Relaxed structures: MgGe2I6

Sheets with different numbers of layers were taken from layered MgGe2I6, stacked as in the bulk. Each sheet stands free in vacuum, and its atoms and in-plane lattice relaxed.

MgGe2I6 (C2/m), relaxed in rVV10:
{"group": "C2/m", "cell": {"a": 18.441, "b": 4.257, "c": 8.483, "beta": 102.53}, "sites": [["Ge", "4i", 0.1669, 0.5, 0.3338], ["I", "4i", 0.0021, 0.5, 0.7568], ["I", "4i", 0.1634, 0, 0.5895], ["I", "4i", 0.1645, 0, 0.075], ["Mg", "2a", 0, 0, 0]]}

A sheet of MgGe2I6 (C2/m), 1 layer, relaxed in r2SCAN+rVV10:
9
Lattice="11.1464 -0.001 0 -0.7919 4.1274 0 0 0 16.6173" pbc="T T F"
I 4.781 0.917 6.542
I 0.755 2.284 6.627
I 8.024 3.679 6.602
Mg 0 0 8.309
Ge 7.162 1.374 8.319
Ge 3.192 2.752 8.298
I 2.33 0.447 10.015
I 9.6 1.842 9.99
I 5.574 3.209 10.076

A sheet of MgGe2I6 (C2/m), 1 layer, relaxed in rVV10:
9
Lattice="11.292 0.0008 0 -0.8016 4.1778 0 0 0 16.6173" pbc="T T F"
I 4.846 0.93 6.491
I 0.751 2.31 6.6
I 8.146 3.729 6.569
Mg 0 0 8.309
Ge 7.258 1.392 8.322
Ge 3.233 2.786 8.295
I 2.344 0.45 10.048
I 9.739 1.869 10.017
I 5.644 3.249 10.126

A sheet of MgGe2I6 (C2/m), 2 layers, relaxed in r2SCAN+rVV10:
18
Lattice="11.141 -0.0006 0 -0.7914 4.1246 0 0 0 23.5017" pbc="T T F"
I 4.755 0.914 6.512
I 0.732 2.28 6.604
I 7.999 3.675 6.572
Ge 7.135 1.371 8.285
Ge 3.171 2.748 8.274
Mg 10.327 4.121 8.284
I 2.312 0.445 9.992
I 9.568 1.837 9.965
I 5.551 3.205 10.045
I 7.118 1.364 13.537
I 3.233 2.757 13.51
I 10.343 4.121 13.457
Ge 2.373 0.454 15.228
Ge 9.551 1.831 15.217
Mg 5.567 3.205 15.217
I 4.813 0.922 16.897
I 7.895 3.652 16.929
I 0.79 2.288 16.99

A sheet of MgGe2I6 (C2/m), 2 layers, relaxed in rVV10:
18
Lattice="11.2908 0.0002 0 -0.8017 4.1783 0 0 0 23.5017" pbc="T T F"
I 4.848 0.929 6.481
I 0.755 2.31 6.599
I 8.154 3.73 6.557
Mg 0.006 0 8.305
Ge 7.263 1.393 8.303
Ge 3.24 2.787 8.29
I 2.355 0.451 10.046
I 9.736 1.867 10.011
I 5.653 3.25 10.108
I 10.456 4.173 13.394
I 7.175 1.377 13.491
I 3.265 2.794 13.455
Ge 2.379 0.458 15.211
Ge 9.648 1.852 15.199
Mg 5.613 3.244 15.197
I 4.865 0.934 16.902
I 7.955 3.693 16.945
I 0.772 2.315 17.021
